Computed properties of Al2InBNP3 (Cm)

Al2InBNP3 was derived from Al3BNP3 (Cm; itself made from AlP by substitution) by replacing 33.3% of the Al by In in an ordered pattern.

How was it computed?
The geometry is from r2SCAN (our DFT code, 500 eV cutoff) under symmetry constraints. Single-point runs followed with G0W0@HSE06 (VASP).

Computing times, on virtual CPUs of a shared AMD EPYC server
Method | k-points | One run
r2SCAN (our DFT code) | 8×8×5 | 84 s on 1 CPU
r2SCAN (VASP) | 8×8×5 | not given
LAK (VASP) | 8×8×5 | not given
mTASK (VASP) | 8×8×5 | not given
HSE06 (our DFT code) | 4×4×3 | 53 s on 1 CPU
SCAN0 (VASP) | 5×5×3 | not given
G0W0@HSE06 (VASP) | 4×4×2 | not given
evGW@r2SCAN (VASP) | 4×4×2 | not given
One run is the wall time to compute the 8-atom cell from scratch, at fixed geometry with those k-points, plus any analysis of its bands, orbitals and charges, which differs between methods. Semilocal runs correct the energies, forces and stresses of HSE06 (our DFT code) for a coarse k-mesh, and a single run's time leaves them out.

The G0W0@HSE06 gap is rough, as its basis and k-mesh aren't fully converged. The formation energy's elemental references include orthorhombic P.

What does the calculation predict?
Property | Method and value
Band gap (eV) | r2SCAN gives 0.26, G0W0@HSE06 gives 1.04
Formation energy (eV/atom) | r2SCAN gives −0.422
Volume per atom (Å³) | r2SCAN gives 16.78

The r2SCAN gap is so narrow that the bands may be crossed or inverted. evGW@r2SCAN tends to overestimate gaps. The self-consistent evGW@r2SCAN in the program VASP gives a band gap of 0.95 eV. SCAN0 typically makes a semiconductor's gap 0.7 eV too wide. The hybrid SCAN0 in the program VASP disagrees on the band gap, giving 1.52 eV.

What is known of its stability?
At 0 K, r2SCAN finds no imaginary vibration at the zone centre. Its r2SCAN energy of mixing from Al3BNP3 and In3BNP3 in the Cm structure is −68 meV/atom.

Where are the atoms?
The crystal is monoclinic (Cm). Its primitive cell in extended XYZ format, in Å:
8
Lattice="5.8893 -1.8098 0.0873 5.8893 1.8098 0.0873 -0.9818 0 6.2811" pbc="T T T"
B 5.554 0 2.915
N 6.423 0 1.646
In 0.081 0 0.219
Al 2.256 0 4.654
Al 8.311 0 1.859
P 0.025 0 3.97
P 8.431 0 6.109
P 3.517 0 2.749